InGa2Al3PN5 (Cm)

This crystal was modelled from InGa2Al3P6 (Cm; itself made from GaP by substitution) by replacing 83.3% of the P by N in an ordered pattern.

Method
VASP relaxed the cell in PBEsol, with PBE PAW potentials (N, Al, P, Ga_d, In_d), a 520 eV cutoff, Gaussian smearing of 0.02 eV. A copy was also relaxed with the machine-learned potential PET-MAD-S 1.6.

Computing times, on virtual CPUs of a shared server
Method | k-points | One run
PBEsol (VASP) | 7×4×7 | 2.4 min on 4 CPUs
SCAN (VASP) | 7×4×7 | 2.8 min on 8 CPUs
PET-MAD-S 1.6 | n/a | under 1 s on 1 CPU
One run is the wall time to compute the 12-atom cell from scratch, at fixed geometry with those k-points, plus any analysis of its bands, orbitals and charges, which differs between methods.

The formation energy's elemental references include orthorhombic P.

Structure
{"space_group": "Cm (No. 8)", "abc_angstrom": [17.342, 3.306, 5.749], "angles": [90, 108.94, 90], "sites": [["Al", "2a", 0.331, 0, 0.6666], ["Al", "2a", 0.4849, 0, 0.4886], ["Al", "2a", 0.1772, 0, 0.8773], ["P", "2a", 0.6209, 0, 0.6238], ["N", "2a", 0.2892, 0, 0.9321], ["N", "2a", 0.964, 0, 0.2974], ["N", "2a", 0.1286, 0, 0.1234], ["N", "2a", 0.7937, 0, 0.4807], ["N", "2a", 0.4516, 0, 0.784], ["Ga", "2a", 0.0017, 0, 0.9956], ["Ga", "2a", 0.6716, 0, 0.3165], ["In", "2a", 0.8349, 0, 0.1641]]}

Stability
At 0 K, PET-MAD-S 1.6 finds no imaginary vibration in a supercell of 24 atoms. Its PBEsol energy of mixing from InGa2Al3P6 and InGa2Al3N6 in the P1 structure is +198 meV/atom.

Properties
Formation energy (eV/atom): PBEsol gives −0.646, PET-MAD-S 1.6 gives −0.746
Volume per atom (Å³): PBEsol gives 12.99, PET-MAD-S 1.6 gives 12.93
Bulk modulus (GPa): PET-MAD-S 1.6 gives 157

It has no band gap in PBEsol.